Relaxed structures: SrMg6Zn4

In SrMg6Zn4, one Mg atom in 18 (12-fold site) was replaced by Al, Ca or Pb. All runs used one cell of 33 atoms, in which the atoms and the lattice relaxed.

SrMg6Zn4 (P-6m2), relaxed in HSE03:
{"group": "P-6m2", "cell": {"a": 7.816, "c": 4.549}, "sites": [["Mg", "3j", 0.0647, 0.5323, 0], ["Mg", "3k", 0.4053, 0.2027, 0.5], ["Sr", "1a", 0, 0, 0], ["Zn", "1e", "2/3", "1/3", 0], ["Zn", "3k", 0.2136, 0.4273, 0.5]]}

Al substituting for Mg (12-fold site) in SrMg6Zn4 (P-6m2), 1 in 18, relaxed in r2SCAN:
33
Lattice="7.6808 0.0138 -4.4817 -3.8569 -6.6803 -4.4897 -3.8285 6.6586 -4.4817" pbc="T T T"
Mg 1.536 -3.556 -8.959
Mg -3.843 0.42 -8.961
Mg 2.275 3.118 -8.955
Zn 3.788 -2.2 -8.931
Sr 0.041 -0.04 -8.922
Zn -1.349 -5.216 -6.73
Zn 1.345 -5.244 -6.735
Mg -3.863 -3.984 -6.724
Mg 3.809 -3.966 -6.715
Zn 0.067 -2.784 -6.723
Mg -5.364 -1.363 -6.746
Mg -2.353 -1.366 -6.712
Al 2.387 -1.383 -6.727
Mg 5.334 -1.323 -6.738
Zn 2.44 1.326 -6.73
Zn -5.211 1.42 -6.719
Zn -2.473 1.423 -6.727
Zn 5.21 1.449 -6.719
Mg 0.001 2.713 -6.741
Zn -3.84 3.795 -6.734
Zn 3.838 3.769 -6.723
Mg -1.506 5.319 -6.707
Mg 1.514 5.33 -6.729
Mg 1.541 -3.556 -4.493
Mg -1.567 -3.537 -4.498
Zn 3.795 -2.189 -4.522
Sr 0.05 -0.024 -4.531
Sr 7.662 0.024 -4.482
Mg -3.836 0.422 -4.478
Mg 3.843 0.44 -4.494
Mg -2.29 3.111 -4.492
Mg 2.305 3.117 -4.482
Zn 0.006 4.445 -4.482

Al substituting for Mg (12-fold site) in SrMg6Zn4 (P-6m2), 1 in 18, relaxed in PBEsol:
33
Lattice="7.6498 0.0164 -4.4553 -3.845 -6.6598 -4.4657 -3.8107 6.6331 -4.4553" pbc="T T T"
Mg 1.528 -3.544 -8.912
Zn 3.771 -2.192 -8.88
Sr 0.046 -0.043 -8.866
Mg -3.827 0.414 -8.91
Mg 2.265 3.107 -8.903
Zn -1.349 -5.201 -6.69
Zn 1.333 -5.22 -6.696
Mg -3.851 -3.99 -6.69
Mg 3.791 -3.968 -6.676
Zn 0.064 -2.776 -6.688
Mg -5.358 -1.355 -6.707
Mg -2.334 -1.359 -6.676
Al 2.364 -1.372 -6.688
Mg 5.326 -1.31 -6.7
Zn 2.43 1.322 -6.689
Zn -5.189 1.414 -6.684
Zn -2.458 1.412 -6.688
Zn 5.181 1.445 -6.68
Mg 0.004 2.69 -6.7
Zn -3.825 3.777 -6.692
Zn 3.823 3.758 -6.686
Mg -1.512 5.307 -6.669
Mg 1.524 5.32 -6.686
Mg -1.564 -3.525 -4.474
Mg 1.533 -3.541 -4.465
Zn 3.777 -2.18 -4.496
Sr 0.055 -0.029 -4.511
Sr 7.63 0.028 -4.455
Mg -3.822 0.417 -4.456
Mg 3.828 0.438 -4.464
Mg -2.278 3.097 -4.466
Mg 2.297 3.107 -4.455
Zn 0.006 4.429 -4.455

Al substituting for Mg (12-fold site) in SrMg6Zn4 (P-6m2), 1 in 18, relaxed in HSE06:
33
Lattice="7.7645 0.0198 -4.5232 -3.9054 -6.7643 -4.5337 -3.865 6.7342 -4.5232" pbc="T T T"
Mg -2.312 3.133 -9.056
Mg 1.548 -3.601 -9.049
Zn 3.822 -2.22 -9.018
Sr 0.049 -0.044 -9.005
Mg -3.886 0.421 -9.046
Mg 2.3 3.156 -9.036
Zn -1.387 -5.293 -6.793
Zn 1.366 -5.31 -6.797
Mg -3.913 -4.034 -6.789
Mg 3.843 -4.007 -6.779
Zn 0.066 -2.812 -6.788
Mg -5.421 -1.38 -6.812
Mg -2.38 -1.391 -6.777
Al 2.412 -1.399 -6.79
Mg 5.385 -1.335 -6.802
Zn 2.462 1.339 -6.792
Zn -5.277 1.431 -6.783
Zn -2.48 1.425 -6.79
Zn 5.275 1.462 -6.783
Mg 0.009 2.746 -6.804
Zn -3.884 3.844 -6.797
Zn 3.885 3.837 -6.787
Mg -1.521 5.375 -6.768
Mg 1.531 5.395 -6.791
Zn 3.828 -2.21 -4.562
Sr 0.057 -0.03 -4.575
Mg -1.589 -3.58 -4.545
Sr 7.743 0.032 -4.523
Mg -3.876 0.425 -4.524
Mg 3.886 0.45 -4.531
Mg -2.313 3.144 -4.534
Mg 2.338 3.153 -4.523
Zn 0.009 4.497 -4.523

Al substituting for Mg (12-fold site) in SrMg6Zn4 (P-6m2), 1 in 18, relaxed in HSE03:
33
Lattice="7.7719 0.0234 -4.5241 -3.9126 -6.7768 -4.5352 -3.8657 6.7423 -4.5241" pbc="T T T"
Mg 1.548 -3.607 -9.051
Mg -2.314 3.136 -9.058
Zn 3.824 -2.222 -9.021
Sr 0.049 -0.045 -9.008
Mg -3.888 0.419 -9.049
Mg 2.305 3.161 -9.037
Zn -1.397 -5.308 -6.795
Zn 1.367 -5.319 -6.798
Mg -3.919 -4.041 -6.791
Mg 3.843 -4.01 -6.781
Zn 0.064 -2.811 -6.79
Mg -5.426 -1.385 -6.814
Mg -2.383 -1.395 -6.779
Al 2.413 -1.4 -6.792
Mg 5.388 -1.335 -6.803
Zn 2.461 1.339 -6.793
Zn -5.286 1.428 -6.786
Zn -2.478 1.423 -6.792
Zn 5.283 1.464 -6.785
Mg 0.01 2.75 -6.804
Zn -3.886 3.852 -6.798
Zn 3.892 3.853 -6.789
Mg -1.52 5.381 -6.769
Mg 1.534 5.403 -6.792
Zn 3.83 -2.212 -4.563
Sr 0.057 -0.031 -4.576
Mg -1.591 -3.587 -4.547
Sr 7.75 0.036 -4.524
Mg -3.879 0.425 -4.526
Mg 3.891 0.452 -4.532
Mg -2.314 3.147 -4.535
Mg 2.344 3.157 -4.524
Zn 0.011 4.504 -4.524

Ca substituting for Mg (12-fold site) in SrMg6Zn4 (P-6m2), 1 in 18, relaxed in r2SCAN:
33
Lattice="7.7715 0.0106 -4.5337 -3.8939 -6.7444 -4.5319 -3.8766 6.7356 -4.5337" pbc="T T T"
Sr -0.087 0.08 -9.251
Mg 1.58 -3.61 -9.121
Mg -3.882 0.417 -9.093
Mg 2.323 3.164 -9.077
Mg -2.325 3.093 -9.036
Zn -0.007 4.456 -9.046
Zn -1.49 -5.402 -6.792
Zn 1.431 -5.302 -6.805
Mg -3.875 -3.966 -6.78
Mg 3.892 -3.963 -6.849
Zn -0.095 -3.17 -6.81
Mg -2.256 -1.366 -6.816
Mg 5.379 -1.387 -6.751
Mg -5.354 -1.32 -6.774
Ca 2.134 -1.231 -6.8
Zn -2.498 1.443 -6.8
Zn 5.308 1.414 -6.794
Zn -5.257 1.471 -6.823
Zn 2.699 1.669 -6.789
Mg 0.057 2.638 -6.784
Zn -3.902 3.819 -6.776
Zn 3.934 3.993 -6.808
Mg -1.533 5.298 -6.825
Mg 1.498 5.34 -6.819
Zn -3.862 -2.221 -4.553
Mg -3.84 0.469 -4.563
Mg -1.578 -3.593 -4.522
Mg 3.917 0.439 -4.478
Mg -2.301 3.155 -4.506
Mg 2.324 3.156 -4.534
Zn 0.02 4.486 -4.534
Sr -3.857 6.724 -4.534
Sr -0.112 0.037 -4.348

Ca substituting for Mg (12-fold site) in SrMg6Zn4 (P-6m2), 1 in 18, relaxed in PBEsol:
33
Lattice="7.7366 0.0102 -4.5063 -3.8761 -6.7136 -4.5046 -3.8595 6.7052 -4.5063" pbc="T T T"
Sr -0.088 0.08 -9.201
Mg 1.572 -3.588 -9.059
Mg -3.864 0.416 -9.036
Mg -2.313 3.084 -8.987
Mg 2.312 3.151 -9.022
Zn -0.009 4.437 -8.991
Zn -1.482 -5.376 -6.751
Zn 1.424 -5.286 -6.763
Mg 3.87 -3.956 -6.808
Zn -0.087 -3.158 -6.769
Mg -2.227 -1.352 -6.773
Ca 2.124 -1.225 -6.759
Zn -2.49 1.439 -6.759
Zn 5.291 1.412 -6.754
Zn -5.234 1.467 -6.78
Zn 3.916 3.973 -6.766
Mg -1.539 5.281 -6.78
Mg 1.5 5.322 -6.78
Mg -3.858 -3.958 -6.737
Mg 5.362 -1.372 -6.709
Mg -5.342 -1.306 -6.737
Zn 2.693 1.656 -6.748
Mg 0.058 2.606 -6.744
Zn -3.886 3.801 -6.737
Mg -1.572 -3.576 -4.496
Zn -3.846 -2.209 -4.526
Mg 3.894 0.435 -4.458
Mg -3.826 0.463 -4.53
Mg -2.291 3.14 -4.481
Mg 2.311 3.143 -4.506
Zn 0.02 4.466 -4.506
Sr -3.841 6.695 -4.506
Sr -0.113 0.038 -4.316

Ca substituting for Mg (12-fold site) in SrMg6Zn4 (P-6m2), 1 in 18, relaxed in HSE06:
33
Lattice="7.863 0.0059 -4.5831 -3.9347 -6.8151 -4.5798 -3.9264 6.8125 -4.5831" pbc="T T T"
Sr -0.095 0.09 -9.35
Mg 1.601 -3.648 -9.213
Mg -3.925 0.428 -9.188
Mg 2.353 3.198 -9.177
Mg -2.356 3.131 -9.135
Zn -0.004 4.502 -9.14
Zn -1.511 -5.464 -6.865
Zn 1.455 -5.367 -6.878
Mg -3.919 -4.005 -6.853
Mg 3.941 -4.009 -6.924
Zn -0.097 -3.194 -6.883
Mg -2.281 -1.385 -6.888
Ca 2.174 -1.253 -6.873
Zn -2.507 1.45 -6.873
Zn 5.377 1.427 -6.868
Zn -5.333 1.486 -6.897
Zn 2.719 1.684 -6.863
Mg 0.061 2.671 -6.858
Zn 3.978 4.044 -6.881
Mg -1.554 5.36 -6.899
Mg 1.511 5.4 -6.893
Mg 5.444 -1.405 -6.822
Mg -5.417 -1.331 -6.846
Zn -3.952 3.879 -6.849
Mg -1.592 -3.633 -4.569
Zn -3.899 -2.244 -4.606
Mg -3.888 0.478 -4.611
Mg -2.331 3.188 -4.558
Mg 2.347 3.19 -4.583
Zn 0.017 4.536 -4.583
Sr -3.906 6.801 -4.583
Mg 3.962 0.441 -4.533
Sr -0.123 0.04 -4.396

Ca substituting for Mg (12-fold site) in SrMg6Zn4 (P-6m2), 1 in 18, relaxed in HSE03:
33
Lattice="7.8742 0.0025 -4.5814 -3.9382 -6.8211 -4.5796 -3.9349 6.8205 -4.5814" pbc="T T T"
Sr -0.096 0.089 -9.346
Mg 1.603 -3.654 -9.213
Mg -3.933 0.431 -9.188
Mg 2.355 3.201 -9.173
Mg -2.361 3.134 -9.133
Zn -0.005 4.505 -9.137
Zn -1.52 -5.47 -6.865
Zn 1.467 -5.374 -6.878
Mg -3.927 -4.008 -6.852
Mg 3.952 -4.016 -6.923
Zn -0.096 -3.198 -6.883
Mg -2.287 -1.387 -6.887
Ca 2.183 -1.259 -6.871
Zn 5.389 1.418 -6.864
Zn -5.342 1.486 -6.894
Zn -2.513 1.452 -6.871
Zn 2.722 1.684 -6.86
Mg 0.058 2.676 -6.855
Zn 3.978 4.054 -6.878
Mg -1.558 5.366 -6.898
Mg 1.508 5.406 -6.891
Mg 5.455 -1.413 -6.819
Mg -5.424 -1.332 -6.844
Zn -3.957 3.885 -6.848
Mg -1.593 -3.638 -4.569
Zn -3.903 -2.246 -4.605
Mg -3.893 0.48 -4.609
Mg -2.339 3.193 -4.554
Mg 2.347 3.194 -4.581
Zn 0.013 4.541 -4.581
Sr -3.914 6.808 -4.581
Mg 3.967 0.441 -4.529
Sr -0.124 0.041 -4.396

Pb substituting for Mg (12-fold site) in SrMg6Zn4 (P-6m2), 1 in 18, relaxed in r2SCAN:
33
Lattice="7.7154 0.0517 -4.5015 -3.9137 -6.7787 -4.5212 -3.8129 6.7076 -4.5015" pbc="T T T"
Mg 1.523 -3.628 -9.044
Sr 0.002 -0.006 -9.022
Mg -3.857 0.397 -9.026
Mg -2.279 3.08 -9.003
Mg 2.329 3.178 -9.026
Zn 0.021 4.487 -8.967
Zn -1.457 -5.362 -6.775
Zn 1.363 -5.308 -6.768
Mg -3.919 -4.039 -6.781
Mg 3.826 -3.993 -6.765
Zn -0.097 -3.047 -6.762
Mg -5.387 -1.388 -6.788
Mg -2.37 -1.403 -6.777
Pb 2.25 -1.312 -6.762
Mg 5.36 -1.337 -6.76
Zn -2.455 1.404 -6.762
Zn 5.267 1.455 -6.756
Zn 2.579 1.588 -6.762
Zn -3.823 3.793 -6.775
Zn -5.207 1.395 -6.749
Mg 0.018 2.734 -6.747
Zn 3.904 3.924 -6.749
Mg -1.502 5.34 -6.736
Mg 1.527 5.394 -6.743
Zn -3.887 -2.282 -4.557
Mg -1.599 -3.626 -4.498
Sr -0.005 -0.018 -4.502
Sr 7.694 0.064 -4.501
Mg -3.818 0.414 -4.521
Mg 3.893 0.476 -4.48
Mg -2.283 3.123 -4.499
Mg 2.31 3.172 -4.501
Zn -0.002 4.507 -4.501

Pb substituting for Mg (12-fold site) in SrMg6Zn4 (P-6m2), 1 in 18, relaxed in PBEsol:
33
Lattice="7.6872 0.049 -4.4759 -3.8965 -6.749 -4.4943 -3.8012 6.6818 -4.4759" pbc="T T T"
Mg 1.522 -3.607 -8.989
Sr -0.002 -0.003 -8.977
Mg -3.842 0.394 -8.972
Mg -2.27 3.074 -8.953
Mg 2.318 3.165 -8.974
Zn 0.02 4.467 -8.917
Zn -1.447 -5.336 -6.733
Zn 1.355 -5.287 -6.73
Mg -3.898 -4.034 -6.741
Mg 3.814 -3.993 -6.727
Zn -0.091 -3.032 -6.722
Mg -5.379 -1.373 -6.747
Mg -2.342 -1.386 -6.738
Pb 2.229 -1.299 -6.723
Mg 5.354 -1.324 -6.719
Zn -5.187 1.394 -6.712
Zn -2.45 1.402 -6.723
Zn 5.245 1.452 -6.717
Zn 2.57 1.577 -6.724
Mg 0.019 2.703 -6.708
Zn -3.812 3.777 -6.734
Zn 3.887 3.902 -6.713
Mg -1.511 5.326 -6.699
Mg 1.534 5.375 -6.705
Mg -1.592 -3.609 -4.472
Zn -3.869 -2.269 -4.529
Sr -0.009 -0.015 -4.469
Sr 7.665 0.062 -4.476
Mg -3.808 0.411 -4.493
Mg 3.875 0.467 -4.458
Mg -2.273 3.112 -4.474
Mg 2.301 3.159 -4.476
Zn 0.001 4.487 -4.476

Pb substituting for Mg (12-fold site) in SrMg6Zn4 (P-6m2), 1 in 18, relaxed in HSE06:
33
Lattice="7.7995 0.0504 -4.543 -3.958 -6.8555 -4.5685 -3.8561 6.7798 -4.543" pbc="T T T"
Mg 1.537 -3.672 -9.131
Sr 0.002 -0.011 -9.107
Mg -3.9 0.398 -9.112
Mg -2.308 3.111 -9.092
Mg 2.352 3.208 -9.11
Zn 0.016 4.534 -9.055
Mg -5.448 -1.408 -6.853
Zn -1.483 -5.425 -6.839
Zn 1.383 -5.374 -6.837
Mg -3.965 -4.085 -6.848
Mg 3.865 -4.043 -6.831
Zn -0.093 -3.056 -6.83
Mg -2.399 -1.421 -6.844
Mg 5.42 -1.351 -6.824
Pb 2.287 -1.337 -6.827
Zn -5.277 1.401 -6.816
Zn -2.473 1.411 -6.827
Zn 5.331 1.465 -6.818
Zn 2.586 1.583 -6.825
Mg 0.016 2.763 -6.811
Zn -3.866 3.844 -6.839
Zn 3.942 3.971 -6.815
Mg -1.519 5.397 -6.801
Mg 1.541 5.451 -6.806
Zn -3.933 -2.307 -4.599
Mg -3.863 0.418 -4.563
Mg -1.617 -3.666 -4.545
Sr -0.004 -0.022 -4.547
Sr 7.778 0.063 -4.543
Mg 3.934 0.48 -4.523
Mg -2.31 3.153 -4.542
Mg 2.338 3.203 -4.543
Zn -0.002 4.555 -4.543

Pb substituting for Mg (12-fold site) in SrMg6Zn4 (P-6m2), 1 in 18, relaxed in HSE03:
33
Lattice="7.8103 0.05 -4.5444 -3.9622 -6.8627 -4.5684 -3.8619 6.7889 -4.5444" pbc="T T T"
Mg 1.539 -3.675 -9.133
Sr 0.001 -0.009 -9.112
Mg -3.905 0.401 -9.114
Mg -2.312 3.116 -9.093
Mg 2.356 3.212 -9.113
Zn 0.018 4.539 -9.056
Mg -5.454 -1.409 -6.854
Zn -1.49 -5.434 -6.84
Zn 1.39 -5.383 -6.837
Mg -3.968 -4.087 -6.849
Mg 3.871 -4.045 -6.833
Zn -0.094 -3.061 -6.831
Mg -2.4 -1.422 -6.845
Mg 5.425 -1.354 -6.825
Pb 2.288 -1.337 -6.829
Zn -5.289 1.401 -6.818
Zn -2.472 1.411 -6.829
Zn 5.343 1.464 -6.82
Zn 2.59 1.588 -6.827
Mg 0.018 2.766 -6.812
Zn -3.872 3.856 -6.84
Zn 3.947 3.984 -6.818
Mg -1.52 5.404 -6.803
Mg 1.542 5.456 -6.808
Zn -3.936 -2.309 -4.601
Mg -3.868 0.42 -4.564
Mg -1.617 -3.67 -4.544
Sr -0.006 -0.02 -4.545
Sr 7.789 0.062 -4.544
Mg 3.939 0.481 -4.524
Mg -2.313 3.158 -4.543
Mg 2.342 3.207 -4.544
Zn -0.001 4.56 -4.544
